Ac2Cd2AsPO2 (Imma)

This crystal was derived from AcZnPO (P4/nmm) by replacing Zn by Cd, then replacing 50% of the P by As in an ordered pattern.

How was it computed?
r2SCAN: meta-GGA DFT (VASP), gave the structure
HSE06: hybrid DFT (VASP), at the r2SCAN geometry
PBEsol: plane-wave DFT (VASP), relaxed for itself

Computing times, on virtual CPUs of a shared Intel Xeon server
Method | k-points | One run
r2SCAN (VASP) | 4×4×4 | 4.5 min on 8 CPUs
PBEsol (VASP) | 4×4×4 | 5 min on 4 CPUs
TASK (VASP) | 4×4×4 | 7.8 min on 2 CPUs
rSCAN (VASP) | 4×4×4 | 17 min on 2 CPUs
HSE06 (VASP) | 2×2×2 | 4.6 min on 12 CPUs
DD-r2SCANH (VASP) | 2×2×2 | 5 min on 12 CPUs
One run is the wall time to compute the 16-atom cell from scratch, at fixed geometry with those k-points, plus any analysis of its bands, orbitals and charges, which differs between methods. One run of DD-r2SCANH (VASP) leaves out the run for its permittivity.

Spin-orbit coupling is left out of the properties listed below, though the crystal holds Ac. The formation energy's elemental references include orthorhombic P.

What does the calculation predict?
Property | Method and value
Band gap (eV) | r2SCAN gives 1.56, HSE06 gives 1.86, PBEsol gives 1.10
Formation energy (eV/atom) | r2SCAN gives −2.024, PBEsol gives −1.836
Volume per atom (Å³) | r2SCAN gives 21.76, PBEsol gives 20.88
Harmonic-mean electron mass (m_e) | r2SCAN gives 0.226, PBEsol gives 0.196

In r2SCAN the gap is direct in this ordered cell; the valence edge is mainly As p and P p.

What is known of its stability?
At 0 K, the machine-learned potential SevenNet-0 finds no imaginary vibration in a supercell of 64 atoms.

Where are the atoms?
The crystal is orthorhombic (Imma). Its primitive cell in extended XYZ format, in Å:
16
Lattice="-4.2934 4.2934 0 -4.2943 -4.2943 0 4.2939 0.0005 9.4401" pbc="T T T"
O 0.001 -0.001 4.72
O -4.295 0.001 4.72
O -2.146 -2.149 4.72
O -2.148 2.148 4.72
P 2.147 0 7.781
P -4.294 2.146 1.659
As -2.147 0 7.71
As -4.294 -2.147 1.73
Cd -0.013 -0.013 0
Cd -4.281 0.013 0
Cd -2.134 -2.134 0
Cd -2.16 2.133 0
Ac -6.441 -0.001 3.469
Ac -2.147 0 3.473
Ac 0 2.147 5.967
Ac 0 -2.147 5.971